Relaxed structures: MgSc4PtCu2

One point defect at a time was put into MgSc4PtCu2: Sc vacancy (8-fold site); Cu vacancy. The perfect cell has 32 atoms. Its lattice was held, and the atoms relaxed.

MgSc4PtCu2 (R-3m), relaxed in PBEsol:
{"group": "R-3m", "cell": {"a": 4.651, "c": 23.098}, "sites": [["Cu", "6c", 0, 0, 0.2615], ["Mg", "3a", 0, 0, 0], ["Pt", "3b", 0, 0, 0.5], ["Sc", "6c", 0, 0, 0.1306], ["Sc", "6c", 0, 0, 0.3831]]}

A neutral Sc vacancy (8-fold site) in MgSc4PtCu2 (R-3m), 32-atom cell, relaxed in r2SCAN:
{"group": "R3m", "cell": {"a": 9.39, "c": 23.293}, "sites": [["Cu", "3a", 0, 0, 0.2569], ["Cu", "3a", 0, 0, 0.7508], ["Cu", "9b", 0.008, 0.504, 0.2557], ["Cu", "9b", 0.0188, 0.5094, 0.7392], ["Mg", "3a", 0, 0, 0.0026], ["Mg", "9b", 0.0918, 0.5459, 0.0083], ["Pt", "3a", 0, 0, 0.5157], ["Pt", "9b", 0.0008, 0.5004, 0.4937], ["Sc", "3a", 0, 0, 0.1296], ["Sc", "3a", 0, 0, 0.6268], ["Sc", "3a", 0, 0, 0.8654], ["Sc", "9b", 0.0047, 0.5024, 0.8729], ["Sc", "9b", 0.0169, 0.5085, 0.3774], ["Sc", "9b", 0.0171, 0.5086, 0.1326], ["Sc", "9b", 0.0188, 0.5094, 0.61]]}

A neutral Sc vacancy (8-fold site) in MgSc4PtCu2 (R-3m), 32-atom cell, relaxed in PBEsol:
{"group": "R3m", "cell": {"a": 9.302, "c": 23.098}, "sites": [["Cu", "3a", 0, 0, 0.2484], ["Cu", "3a", 0, 0, 0.744], ["Cu", "9b", 0.171, 0.342, 0.0782], ["Cu", "9b", 0.1765, 0.3529, 0.5933], ["Mg", "3a", 0, 0, 0.9973], ["Mg", "9b", 0.2126, 0.4252, 0.3248], ["Pt", "3a", 0, 0, 0.4847], ["Pt", "9b", 0.1672, 0.3345, 0.84], ["Sc", "3a", 0, 0, 0.1339], ["Sc", "3a", 0, 0, 0.3727], ["Sc", "3a", 0, 0, 0.8706], ["Sc", "9b", 0.1689, 0.3377, 0.46], ["Sc", "9b", 0.175, 0.3501, 0.9565], ["Sc", "9b", 0.1751, 0.3502, 0.2011], ["Sc", "9b", 0.1756, 0.3513, 0.7232]]}

A neutral Cu vacancy in MgSc4PtCu2 (R-3m), 32-atom cell, relaxed in r2SCAN:
{"group": "R3m", "cell": {"a": 9.39, "c": 23.293}, "sites": [["Cu", "3a", 0, 0, 0.2386], ["Cu", "9b", 0.1684, 0.3368, 0.5702], ["Cu", "9b", 0.1695, 0.339, 0.0964], ["Mg", "3a", 0, 0, 0.4984], ["Mg", "9b", 0.1724, 0.3447, 0.835], ["Pt", "3a", 0, 0, 0.9979], ["Pt", "9b", 0.0018, 0.5009, 0.0005], ["Sc", "3a", 0, 0, 0.1137], ["Sc", "3a", 0, 0, 0.3702], ["Sc", "3a", 0, 0, 0.6326], ["Sc", "3a", 0, 0, 0.8828], ["Sc", "9b", 0.1676, 0.3352, 0.9642], ["Sc", "9b", 0.1684, 0.3367, 0.7011], ["Sc", "9b", 0.1695, 0.3389, 0.2177], ["Sc", "9b", 0.1708, 0.3415, 0.4497]]}

A neutral Cu vacancy in MgSc4PtCu2 (R-3m), 32-atom cell, relaxed in PBEsol:
{"group": "R3m", "cell": {"a": 9.302, "c": 23.098}, "sites": [["Cu", "3a", 0, 0, 0.7614], ["Cu", "9b", 0.0038, 0.5019, 0.7622], ["Cu", "9b", 0.0061, 0.503, 0.2375], ["Mg", "3a", 0, 0, 0.5016], ["Mg", "9b", 0.0113, 0.5056, 0.4984], ["Pt", "3a", 0, 0, 0.0027], ["Pt", "9b", 0.1678, 0.3356, 0.3329], ["Sc", "3a", 0, 0, 0.1181], ["Sc", "3a", 0, 0, 0.3674], ["Sc", "3a", 0, 0, 0.6295], ["Sc", "3a", 0, 0, 0.8863], ["Sc", "9b", 0.0017, 0.5009, 0.3694], ["Sc", "9b", 0.0031, 0.5016, 0.6317], ["Sc", "9b", 0.0053, 0.5027, 0.1159], ["Sc", "9b", 0.0086, 0.5043, 0.8833]]}
